Relaxed structures: In2GaP3

In In2GaP3, every P atom was replaced by As or Sb. Each began in the structure of In2GaP3, and the atoms and the lattice relaxed within its symmetry.

In2GaP3 (P3m1), relaxed in PBE+D4 (CP2K):
{"group": "P3m1", "cell": {"a": 4.065, "c": 10.011}, "sites": [["Ga", "1a", 0, 0, 0.9984], ["In", "1b", "1/3", "2/3", 0.326], ["In", "1c", "2/3", "1/3", 0.6728], ["P", "1a", 0, 0, 0.7637], ["P", "1b", "1/3", "2/3", 0.0703], ["P", "1c", "2/3", "1/3", 0.4188]]}

In2GaAs3 (P3m1), relaxed in PBE+D4 (CP2K):
{"group": "P3m1", "cell": {"a": 4.226, "c": 10.392}, "sites": [["As", "1a", 0, 0, 0.7629], ["As", "1b", "1/3", "2/3", 0.071], ["As", "1c", "2/3", "1/3", 0.4181], ["Ga", "1a", 0, 0, 0.9997], ["In", "1b", "1/3", "2/3", 0.3262], ["In", "1c", "2/3", "1/3", 0.6721]]}

In2GaSb3 (P3m1), relaxed in PBE+D4 (CP2K):
{"group": "P3m1", "cell": {"a": 4.542, "c": 11.14}, "sites": [["Ga", "1a", 0, 0, 0.002], ["In", "1b", "1/3", "2/3", 0.3262], ["In", "1c", "2/3", "1/3", 0.6711], ["Sb", "1a", 0, 0, 0.7618], ["Sb", "1b", "1/3", "2/3", 0.0719], ["Sb", "1c", "2/3", "1/3", 0.4169]]}

In2GaAs3 (P3m1), held on the lattice of In2GaP3, relaxed in PBEsol (VASP):
{"group": "P3m1", "cell": {"a": 4.053, "c": 9.96}, "sites": [["As", "1a", 0, 0, 0.7641], ["As", "1b", "1/3", "2/3", 0.0695], ["As", "1c", "2/3", "1/3", 0.4181], ["Ga", "1a", 0, 0, 0.0018], ["In", "1b", "1/3", "2/3", 0.3249], ["In", "1c", "2/3", "1/3", 0.6716]]}

In2GaAs3 (P3m1), held on the lattice of In2GaP3, relaxed in PBE+D4 (CP2K):
{"group": "P3m1", "cell": {"a": 4.068, "c": 10.005}, "sites": [["As", "1a", 0, 0, 0.7647], ["As", "1b", "1/3", "2/3", 0.0692], ["As", "1c", "2/3", "1/3", 0.4178], ["Ga", "1a", 0, 0, 0.0028], ["In", "1b", "1/3", "2/3", 0.3241], ["In", "1c", "2/3", "1/3", 0.6714]]}
